Computed properties of PrNi2Si3 (P6/mmm)

The starting structure is that of PrNi2Al3 (P6/mmm), with Al replaced by Si.

How was it computed?
VASP relaxed the cell in PBEsol, with PBE PAW potentials (Si, Ni, Pr), a 500 eV cutoff, Gaussian smearing of 0.1 eV. That geometry also served for all-electron PBE (FLEUR). A copy was also relaxed with the machine-learned potential PET-OMat-S.

Computing times, on virtual CPUs of a shared server
Method | k-points | One run
PBEsol (VASP) | 9×9×10 | not given
PBE (FLEUR) | 9×9×10 | 31 min on 2 CPUs
PET-OMat-S | n/a | 1.2 s on 1 CPU
One run is the wall time to compute the 6-atom cell from scratch, at fixed geometry with those k-points, plus any analysis of its bands, orbitals and charges, which differs between methods.

The density of states is a broadened average over interpolated bands, and can be 20% or more from the value at the Fermi level itself. PBEsol: Without U the 4f levels lie too near the Fermi level. PBE: The open 4f shell is treated as ordinary bands, which puts it at or too near the Fermi level, so gaps aren't realistic. The spins were started parallel, and another order may lie lower.

Where are the atoms?
{"space_group": "P6/mmm (No. 191)", "abc_angstrom": [5.104, 5.104, 3.771], "angles": [90, 90, 120], "sites": [["Si", "3g", 0, 0.5, 0.5], ["Ni", "2c", 0.3333, 0.6667, 0], ["Pr", "1a", 0, 0, 0]]}

What is known of its stability?
At 0 K, PET-OMat-S finds no imaginary vibration in a supercell of 48 atoms.

What does the calculation predict?
Property | Method and value
Formation energy (eV/atom) | PBEsol gives −0.710, PET-OMat-S gives −0.583
Spin moment per atom (μB) | PBEsol gives 0.36, PBE gives 0.00
Volume per atom (Å³) | PBEsol gives 14.18, PET-OMat-S gives 14.88
Bulk modulus (GPa) | PET-OMat-S gives 124
Density of states at E_F (states/eV per atom) | PBEsol gives 1.49, PBE gives 1.77

It has no band gap in PBEsol, and the states at the Fermi level are mainly Pr f.